Relaxed structures: Co2AgCu

The amount of Li in Co2AgCu was varied, by putting it in place of one Cu atom (next to 3 Ag and 9 Cu) in cells of 36 and 24 atoms. In each cell the atoms and the lattice relaxed.

Co2AgCu (P3m1), spin-polarized, relaxed in r2SCAN:
{"group": "P3m1", "cell": {"a": 2.619, "c": 25.657}, "sites": [["Ag", "1b", "1/3", "2/3", 0.001], ["Ag", "1b", "1/3", "2/3", 0.8196], ["Ag", "1c", "2/3", "1/3", 0.1017], ["Co", "1a", 0, 0, 0.2662], ["Co", "1a", 0, 0, 0.9103], ["Co", "1b", "1/3", "2/3", 0.1931], ["Co", "1b", "1/3", "2/3", 0.3427], ["Co", "1b", "1/3", "2/3", 0.4928], ["Co", "1c", "2/3", "1/3", 0.4189], ["Cu", "1a", 0, 0, 0.5725], ["Cu", "1b", "1/3", "2/3", 0.6513], ["Cu", "1c", "2/3", "1/3", 0.7298]]}

Li substituting for Cu (next to 3 Ag and 9 Cu) in Co2AgCu (P3m1), 11.1% Li, spin-polarized, relaxed in r2SCAN:
{"group": "P31m", "cell": {"a": 4.545, "c": 25.632}, "sites": [["Ag", "1a", 0, 0, 0.1014], ["Ag", "2b", "1/3", "2/3", 0.1019], ["Ag", "3c", 0, 0.6655, 0.8193], ["Ag", "3c", 0, 0.6666, 0.0009], ["Co", "1a", 0, 0, 0.4192], ["Co", "2b", "1/3", "2/3", 0.419], ["Co", "3c", 0, 0.3324, 0.9103], ["Co", "3c", 0, 0.3341, 0.2663], ["Co", "3c", 0, 0.6656, 0.4928], ["Co", "3c", 0, 0.667, 0.3428], ["Co", "3c", 0, 0.6678, 0.1932], ["Cu", "2b", "1/3", "2/3", 0.7293], ["Cu", "3c", 0, 0.3313, 0.5725], ["Cu", "3c", 0, 0.6631, 0.6512], ["Li", "1a", 0, 0, 0.7312]]}

Li substituting for Cu (next to 3 Ag and 9 Cu) in Co2AgCu (P3m1), 11.1% Li, spin-polarized, relaxed in PBEsol:
{"group": "P31m", "cell": {"a": 4.501, "c": 25.336}, "sites": [["Ag", "1a", 0, 0, 0.101], ["Ag", "2b", "1/3", "2/3", 0.1012], ["Ag", "3c", 0, 0.6657, 0.8212], ["Ag", "3c", 0, 0.6665, 0.0008], ["Co", "1a", 0, 0, 0.4183], ["Co", "2b", "1/3", "2/3", 0.4182], ["Co", "3c", 0, 0.3319, 0.9111], ["Co", "3c", 0, 0.3334, 0.2654], ["Co", "3c", 0, 0.6654, 0.4923], ["Co", "3c", 0, 0.6669, 0.1918], ["Co", "3c", 0, 0.6669, 0.342], ["Cu", "2b", "1/3", "2/3", 0.7311], ["Cu", "3c", 0, 0.3315, 0.5722], ["Cu", "3c", 0, 0.6634, 0.652], ["Li", "1a", 0, 0, 0.733]]}

Li substituting for Cu (next to 3 Ag and 9 Cu) in Co2AgCu (P3m1), 16.7% Li, spin-polarized, relaxed in r2SCAN:
24
Lattice="2.6231 0 0 -1.3115 2.2716 0 0 0 51.4802" pbc="T T T"
Ag 0 0 -0.003
Ag 0 1.514 2.578
Co 0 0 4.923
Co 1.312 0.757 6.796
Co 0 0 8.757
Co 0 1.514 10.71
Co 0 0 12.601
Cu 1.312 0.757 14.643
Cu 0 0 16.679
Li 0 1.514 18.817
Ag 0 0 21.166
Co 1.312 0.757 23.524
Ag 0 0 25.845
Ag 0 1.514 28.429
Co 0 0 30.771
Co 1.312 0.757 32.645
Co 0 0 34.606
Co 0 1.514 36.56
Co 0 0 38.453
Cu 1.312 0.757 40.496
Cu 0 0 42.516
Cu 0 1.514 44.527
Ag 0 0 46.829
Co 1.312 0.757 49.154

Li substituting for Cu (next to 3 Ag and 9 Cu) in Co2AgCu (P3m1), 16.7% Li, spin-polarized, relaxed in PBEsol:
24
Lattice="2.5988 0 0 -1.2994 2.2506 0 0 0 50.8437" pbc="T T T"
Ag 0 0 -0.003
Ag 0 1.5 2.536
Co 0 0 4.833
Co 1.299 0.75 6.697
Co 0 0 8.639
Co 0 1.5 10.571
Co 0 0 12.447
Cu 1.299 0.75 14.471
Cu 0 0 16.508
Li 0 1.5 18.64
Ag 0 0 20.949
Co 1.299 0.75 23.241
Ag 0 0 25.509
Ag 0 1.5 28.048
Co 0 0 30.344
Co 1.299 0.75 32.208
Co 0 0 34.149
Co 0 1.5 36.082
Co 0 0 37.959
Cu 1.299 0.75 39.984
Cu 0 0 42.006
Cu 0 1.5 44.019
Ag 0 0 46.296
Co 1.299 0.75 48.568
